Relaxed structures: HgSe

Biaxial strain was applied to HgSe in the (0001) plane. Positive strain is tensile. The atoms and the rest of the lattice relaxed, so that the only stress is the imposed one.

HgSe (P3221), -1% biaxial strain in the (0001) plane, relaxed in PBE+D3(BJ) (VASP):
{"group": "P3_221", "cell": {"a": 4.241, "c": 9.868}, "sites": [["Hg", "3a", 0, 0.3266, "1/3"], ["Se", "3b", 0, 0.468, "5/6"]]}

HgSe (P3221), -0.5% biaxial strain in the (0001) plane, relaxed in PBE+D3(BJ) (VASP):
{"group": "P3_221", "cell": {"a": 4.263, "c": 9.826}, "sites": [["Hg", "3a", 0, 0.3257, "1/3"], ["Se", "3b", 0, 0.4696, "5/6"]]}

HgSe (P3221), +0.5% biaxial strain in the (0001) plane, relaxed in PBE+D3(BJ) (VASP):
{"group": "P3_221", "cell": {"a": 4.306, "c": 9.743}, "sites": [["Hg", "3a", 0, 0.3236, "1/3"], ["Se", "3b", 0, 0.473, "5/6"]]}

HgSe (P3221), +1% biaxial strain in the (0001) plane, relaxed in PBE+D3(BJ) (VASP):
{"group": "P3_221", "cell": {"a": 4.327, "c": 9.702}, "sites": [["Hg", "3a", 0, 0.3223, "1/3"], ["Se", "3b", 0, 0.4747, "5/6"]]}

HgSe (P3221), +1% biaxial strain in the (0001) plane, other dimensions held, relaxed in PBE+D3(BJ) (VASP):
{"group": "P3_221", "cell": {"a": 4.327, "c": 9.785}, "sites": [["Hg", "3a", 0, 0.3192, "1/3"], ["Se", "3b", 0, 0.4775, "5/6"]]}
